Relaxed structures: BN

The amount of Be in strained BN was varied, by putting it in place of one B atom (site 1 of 2) in cells of 36, 16 and 8 atoms. In each cell the atoms and the lattice normal to the strained plane relaxed.

Be substituting for B (site 1 of 2) in BN (P3m1), under +1% of biaxial strain in the (0001) plane, 5.56% Be, spin-polarized, relaxed in rev-vdW-DF2 (VASP):
{"group": "R3m", "cell": {"a": 7.607, "c": 19.349}, "sites": [["B", "3a", 0, 0, 0.6667], ["B", "3a", 0, 0, 0.9999], ["B", "9b", 0.111, 0.5555, 0.8332], ["B", "9b", 0.1111, 0.2221, 0.4994], ["B", "9b", 0.1111, 0.5555, 0.5], ["B", "18c", 0.0024, 0.3356, 0.3336], ["Be", "3a", 0, 0, 0.3338], ["N", "9b", 0.0975, 0.5488, 0.0004], ["N", "9b", 0.1109, 0.2219, 0.6668], ["N", "9b", 0.1111, 0.2221, 0.0001], ["N", "9b", 0.2222, 0.1111, 0.8334], ["N", "9b", 0.2222, 0.1111, 0.4995], ["N", "9b", 0.2222, 0.4444, 0.8331]]}

Be substituting for B (site 1 of 2) in BN (P3m1), under +1% of biaxial strain in the (0001) plane, 25% Be, spin-polarized, relaxed in rev-vdW-DF2 (VASP):
8
Lattice="1.2678 2.196 0 -2.5357 0 0 0 0 12.918" pbc="T T T"
B 0 0 0
N -1.268 0.732 0
N 0 1.464 3.246
B -1.268 0.732 3.252
Be 0 0 6.459
N -1.268 0.732 6.459
B -1.268 0.732 9.666
N 0 1.464 9.672
